CoPt3Ni4Si8 (Cm)

The starting structure is that of NiSi (Pnma), with 3/8 of the Ni replaced by Pt and 1/8 of the Ni replaced by Co in one ordered arrangement.

PBEsol: plane-wave DFT (VASP), gave the structure
SevenNet-0: machine-learned potential, relaxed for itself

Computing times, on virtual CPUs of a shared server
Method | k-points | One run
PBEsol (VASP) | 6×6×6 | 2.9 min on 6 CPUs
r2SCAN+rVV10 (VASP) | 6×6×6 | 6.8 min on 16 CPUs
SevenNet-0 | n/a | under 1 s on 1 CPU
One run is the wall time to compute the 16-atom cell from scratch, at fixed geometry with those k-points, plus any analysis of its bands, orbitals and charges, which differs between methods.

The density of states is a broadened average over interpolated bands, and can be 20% or more from the value at the Fermi level itself. The properties listed below are for a state with no moment on Co or Ni. The k-mesh alone can make changes of about 3% in the density of states, so its trend here is hardly resolved.

The crystal is monoclinic, Cm (No. 8), with a = 10.518 Å, b = 6.829 Å, c = 5.764 Å, β = 90.4°. Its sites are Si 2a (0.7768, 0, 0.443), 4b (0.4737, 0.258, 0.588), 2a (0.5440, 0, 0.085), 4b (0.2077, 0.257, 0.908), 2a (0.2768, 0, 0.411), 2a (0.0439, 0, 0.071); Co 2a (0.6207, 0, 0.695); Ni 4b (0.1278, 0.249, 0.312), 2a (0.8730, 0, 0.806), 2a (0.1214, 0, 0.688); Pt 4b (0.3764, 0.261, 0.192), 2a (0.3722, 0, 0.801).

Property | PBEsol | SevenNet-0
Formation energy (eV/atom) | −0.663 | −0.586
Volume per atom (Å³) | 12.94 | 13.38
Bulk modulus (GPa) | n/a | 163
Density of states within 0.4 eV of E_F (states/eV per atom) | 0.28 | n/a

It has no band gap in PBEsol.

At 0 K, SevenNet-0 finds no imaginary vibration at the zone centre.